Relaxed structures: ScHf3Al12

In ScHf3Al12, every Hf atom was replaced by Ti, Zr or Nb. Each began in the structure of ScHf3Al12, and the atoms and the lattice relaxed within its symmetry.

ScTi3Al12 (P4mm), relaxed in PBE (VASP):
{"group": "P4mm", "cell": {"a": 3.936, "c": 16.778}, "sites": [["Al", "1a", 0, 0, 0.3727], ["Al", "1a", 0, 0, 0.6238], ["Al", "1b", 0.5, 0.5, 0.1252], ["Al", "1b", 0.5, 0.5, 0.8763], ["Al", "2c", 0, 0.5, 0.0014], ["Al", "2c", 0, 0.5, 0.2486], ["Al", "2c", 0, 0.5, 0.4954], ["Al", "2c", 0, 0.5, 0.7549], ["Sc", "1b", 0.5, 0.5, 0.6196], ["Ti", "1a", 0, 0, 0.1181], ["Ti", "1a", 0, 0, 0.8857], ["Ti", "1b", 0.5, 0.5, 0.3781]]}

ScNb3Al12 (P4mm), held on the lattice of ScHf3Al12, relaxed in PBE (VASP):
{"group": "P4mm", "cell": {"a": 4.011, "c": 17.183}, "sites": [["Al", "1a", 0, 0, 0.3737], ["Al", "1a", 0, 0, 0.6206], ["Al", "1b", 0.5, 0.5, 0.1226], ["Al", "1b", 0.5, 0.5, 0.8763], ["Al", "2c", 0, 0.5, 0.0014], ["Al", "2c", 0, 0.5, 0.2487], ["Al", "2c", 0, 0.5, 0.4971], ["Al", "2c", 0, 0.5, 0.754], ["Nb", "1a", 0, 0, 0.1216], ["Nb", "1a", 0, 0, 0.885], ["Nb", "1b", 0.5, 0.5, 0.3768], ["Sc", "1b", 0.5, 0.5, 0.6212]]}
